Relaxed structures: LaScNb2O8

In LaScNb2O8, every Sc atom was replaced by Y or Lu. Each began in the structure of LaScNb2O8, and the atoms and the lattice relaxed within its symmetry.

LaScNb2O8 (I-4), relaxed in HSE06:
{"group": "I-4", "cell": {"a": 5.203, "c": 11.043}, "sites": [["La", "2c", 0, 0.5, 0.25], ["Nb", "2b", 0, 0, 0.5], ["Nb", "2d", 0, 0.5, 0.75], ["O", "8g", 0.1589, 0.7524, 0.8433], ["O", "8g", 0.1891, 0.2482, 0.4176], ["Sc", "2a", 0, 0, 0]]}

LaScNb2O8 (I-4), relaxed in r2SCAN:
{"group": "I-4", "cell": {"a": 5.213, "c": 11.04}, "sites": [["La", "2c", 0, 0.5, 0.25], ["Nb", "2b", 0, 0, 0.5], ["Nb", "2d", 0, 0.5, 0.75], ["O", "8g", 0.1607, 0.7521, 0.8444], ["O", "8g", 0.1916, 0.2479, 0.417], ["Sc", "2a", 0, 0, 0]]}

LaScNb2O8 (I-4), relaxed in r2SCAN+D3(BJ)-ATM:
{"group": "I-4", "cell": {"a": 5.203, "c": 10.999}, "sites": [["La", "2c", 0, 0.5, 0.25], ["Nb", "2b", 0, 0, 0.5], ["Nb", "2d", 0, 0.5, 0.75], ["O", "8g", 0.1617, 0.7519, 0.8449], ["O", "8g", 0.1927, 0.2474, 0.4166], ["Sc", "2a", 0, 0, 0]]}

LaYNb2O8 (I-4), relaxed in HSE06:
{"group": "I-4", "cell": {"a": 5.294, "c": 11.305}, "sites": [["La", "2c", 0, 0.5, 0.25], ["Nb", "2b", 0, 0, 0.5], ["Nb", "2d", 0, 0.5, 0.75], ["O", "8g", 0.158, 0.7486, 0.8395], ["O", "8g", 0.1747, 0.2457, 0.4161], ["Y", "2a", 0, 0, 0]]}

LaYNb2O8 (I-4), relaxed in r2SCAN+D3(BJ)-ATM:
{"group": "I-4", "cell": {"a": 5.294, "c": 11.261}, "sites": [["La", "2c", 0, 0.5, 0.25], ["Nb", "2b", 0, 0, 0.5], ["Nb", "2d", 0, 0.5, 0.75], ["O", "8g", 0.1612, 0.7478, 0.8409], ["O", "8g", 0.1785, 0.2447, 0.4149], ["Y", "2a", 0, 0, 0]]}

LaLuNb2O8 (I-4), relaxed in HSE06:
{"group": "I-4", "cell": {"a": 5.27, "c": 11.235}, "sites": [["La", "2c", 0, 0.5, 0.25], ["Lu", "2a", 0, 0, 0], ["Nb", "2b", 0, 0, 0.5], ["Nb", "2d", 0, 0.5, 0.75], ["O", "8g", 0.158, 0.7497, 0.8405], ["O", "8g", 0.1784, 0.2463, 0.4165]]}

LaLuNb2O8 (I-4), relaxed in PBEsol:
{"group": "I-4", "cell": {"a": 5.246, "c": 11.108}, "sites": [["La", "2c", 0, 0.5, 0.25], ["Lu", "2a", 0, 0, 0], ["Nb", "2b", 0, 0, 0.5], ["Nb", "2d", 0, 0.5, 0.75], ["O", "8g", 0.1626, 0.7495, 0.8429], ["O", "8g", 0.1843, 0.2456, 0.4146]]}

LaLuNb2O8 (I-4), relaxed in r2SCAN:
{"group": "I-4", "cell": {"a": 5.274, "c": 11.21}, "sites": [["La", "2c", 0, 0.5, 0.25], ["Lu", "2a", 0, 0, 0], ["Nb", "2b", 0, 0, 0.5], ["Nb", "2d", 0, 0.5, 0.75], ["O", "8g", 0.1599, 0.7498, 0.8418], ["O", "8g", 0.1822, 0.2461, 0.4159]]}

LaLuNb2O8 (I-4), relaxed in r2SCAN+D3(BJ)-ATM:
{"group": "I-4", "cell": {"a": 5.263, "c": 11.171}, "sites": [["La", "2c", 0, 0.5, 0.25], ["Lu", "2a", 0, 0, 0], ["Nb", "2b", 0, 0, 0.5], ["Nb", "2d", 0, 0.5, 0.75], ["O", "8g", 0.1609, 0.7495, 0.8423], ["O", "8g", 0.1833, 0.2456, 0.4155]]}

LaLuNb2O8 (I-4), held on the lattice of LaScNb2O8, relaxed in HSE06:
{"group": "I-4", "cell": {"a": 5.203, "c": 11.043}, "sites": [["La", "2c", 0, 0.5, 0.25], ["Lu", "2a", 0, 0, 0], ["Nb", "2b", 0, 0, 0.5], ["Nb", "2d", 0, 0.5, 0.75], ["O", "8g", 0.1643, 0.7477, 0.8429], ["O", "8g", 0.1849, 0.2439, 0.4143]]}

LaLuNb2O8 (I-4), held on the lattice of LaScNb2O8, relaxed in PBEsol:
{"group": "I-4", "cell": {"a": 5.186, "c": 10.92}, "sites": [["La", "2c", 0, 0.5, 0.25], ["Lu", "2a", 0, 0, 0], ["Nb", "2b", 0, 0, 0.5], ["Nb", "2d", 0, 0.5, 0.75], ["O", "8g", 0.1691, 0.7471, 0.8452], ["O", "8g", 0.1908, 0.2428, 0.4124]]}

LaLuNb2O8 (I-4), held on the lattice of LaScNb2O8, relaxed in r2SCAN:
{"group": "I-4", "cell": {"a": 5.214, "c": 11.04}, "sites": [["La", "2c", 0, 0.5, 0.25], ["Lu", "2a", 0, 0, 0], ["Nb", "2b", 0, 0, 0.5], ["Nb", "2d", 0, 0.5, 0.75], ["O", "8g", 0.1655, 0.7479, 0.8439], ["O", "8g", 0.1879, 0.2439, 0.414]]}

LaLuNb2O8 (I-4), held on the lattice of LaScNb2O8, relaxed in r2SCAN+D3(BJ)-ATM:
{"group": "I-4", "cell": {"a": 5.203, "c": 10.999}, "sites": [["La", "2c", 0, 0.5, 0.25], ["Lu", "2a", 0, 0, 0], ["Nb", "2b", 0, 0, 0.5], ["Nb", "2d", 0, 0.5, 0.75], ["O", "8g", 0.1667, 0.7475, 0.8444], ["O", "8g", 0.1891, 0.2433, 0.4135]]}
